Relaxed structures: MnCo2Sn

In MnCo2Sn, one Sn atom in 8 was replaced by Ga, Pb or Bi. All runs used one cell of 32 atoms, in which the atoms and the lattice relaxed.

Ga substituting for Sn in MnCo2Sn (Fm-3m), 1 in 8, spin-polarized, relaxed in r2SCAN:
{"group": "Fm-3m", "cell": {"a": 11.84}, "sites": [["Co", "32f", 0.1221, 0.1221, 0.3779], ["Co", "32f", 0.1249, 0.1249, 0.1249], ["Ga", "4b", 0, 0, 0.5], ["Mn", "8c", 0.25, 0.25, 0.25], ["Mn", "24e", 0, 0, 0.2524], ["Sn", "4a", 0, 0, 0], ["Sn", "24d", 0, 0.25, 0.25]]}

Ga substituting for Sn in MnCo2Sn (Fm-3m), 1 in 8, spin-polarized, relaxed in PBEsol:
{"group": "Fm-3m", "cell": {"a": 11.738}, "sites": [["Co", "32f", 0.1217, 0.1217, 0.3783], ["Co", "32f", 0.1249, 0.1249, 0.1249], ["Ga", "4b", 0, 0, 0.5], ["Mn", "8c", 0.25, 0.25, 0.25], ["Mn", "24e", 0, 0, 0.2525], ["Sn", "4a", 0, 0, 0], ["Sn", "24d", 0, 0.25, 0.25]]}

Ga substituting for Sn in MnCo2Sn (Fm-3m), 1 in 8, spin-polarized, relaxed in r2SCAN+rVV10:
{"group": "Fm-3m", "cell": {"a": 11.797}, "sites": [["Co", "32f", 0.1221, 0.1221, 0.3779], ["Co", "32f", 0.1249, 0.1249, 0.1249], ["Ga", "4b", 0, 0, 0.5], ["Mn", "8c", 0.25, 0.25, 0.25], ["Mn", "24e", 0, 0, 0.2524], ["Sn", "4a", 0, 0, 0], ["Sn", "24d", 0, 0.25, 0.25]]}

Pb substituting for Sn in MnCo2Sn (Fm-3m), 1 in 8, spin-polarized, relaxed in r2SCAN:
{"group": "Fm-3m", "cell": {"a": 11.933}, "sites": [["Co", "32f", 0.125, 0.125, 0.125], ["Co", "32f", 0.1265, 0.1265, 0.3735], ["Mn", "8c", 0.25, 0.25, 0.25], ["Mn", "24e", 0, 0, 0.2484], ["Pb", "4b", 0, 0, 0.5], ["Sn", "4a", 0, 0, 0], ["Sn", "24d", 0, 0.25, 0.25]]}

Pb substituting for Sn in MnCo2Sn (Fm-3m), 1 in 8, spin-polarized, relaxed in PBEsol:
{"group": "Fm-3m", "cell": {"a": 11.829}, "sites": [["Co", "32f", 0.125, 0.125, 0.125], ["Co", "32f", 0.1267, 0.1267, 0.3733], ["Mn", "8c", 0.25, 0.25, 0.25], ["Mn", "24e", 0, 0, 0.2488], ["Pb", "4b", 0, 0, 0.5], ["Sn", "4a", 0, 0, 0], ["Sn", "24d", 0, 0.25, 0.25]]}

Pb substituting for Sn in MnCo2Sn (Fm-3m), 1 in 8, spin-polarized, relaxed in r2SCAN+rVV10:
{"group": "Fm-3m", "cell": {"a": 11.889}, "sites": [["Co", "32f", 0.125, 0.125, 0.125], ["Co", "32f", 0.1265, 0.1265, 0.3735], ["Mn", "8c", 0.25, 0.25, 0.25], ["Mn", "24e", 0, 0, 0.2486], ["Pb", "4b", 0, 0, 0.5], ["Sn", "4a", 0, 0, 0], ["Sn", "24d", 0, 0.25, 0.25]]}

Bi substituting for Sn in MnCo2Sn (Fm-3m), 1 in 8, spin-polarized, relaxed in r2SCAN:
{"group": "Fm-3m", "cell": {"a": 11.939}, "sites": [["Bi", "4b", 0, 0, 0.5], ["Co", "32f", 0.1251, 0.1251, 0.1251], ["Co", "32f", 0.1261, 0.1261, 0.3739], ["Mn", "8c", 0.25, 0.25, 0.25], ["Mn", "24e", 0, 0, 0.2473], ["Sn", "4a", 0, 0, 0], ["Sn", "24d", 0, 0.25, 0.25]]}

Bi substituting for Sn in MnCo2Sn (Fm-3m), 1 in 8, spin-polarized, relaxed in PBEsol:
{"group": "Fm-3m", "cell": {"a": 11.842}, "sites": [["Bi", "4b", 0, 0, 0.5], ["Co", "32f", 0.1251, 0.1251, 0.1251], ["Co", "32f", 0.1262, 0.1262, 0.3738], ["Mn", "8c", 0.25, 0.25, 0.25], ["Mn", "24e", 0, 0, 0.2473], ["Sn", "4a", 0, 0, 0], ["Sn", "24d", 0, 0.25, 0.25]]}

Bi substituting for Sn in MnCo2Sn (Fm-3m), 1 in 8, spin-polarized, relaxed in r2SCAN+rVV10:
{"group": "Fm-3m", "cell": {"a": 11.896}, "sites": [["Bi", "4b", 0, 0, 0.5], ["Co", "32f", 0.1251, 0.1251, 0.1251], ["Co", "32f", 0.1261, 0.1261, 0.3739], ["Mn", "8c", 0.25, 0.25, 0.25], ["Mn", "24e", 0, 0, 0.2473], ["Sn", "4a", 0, 0, 0], ["Sn", "24d", 0, 0.25, 0.25]]}
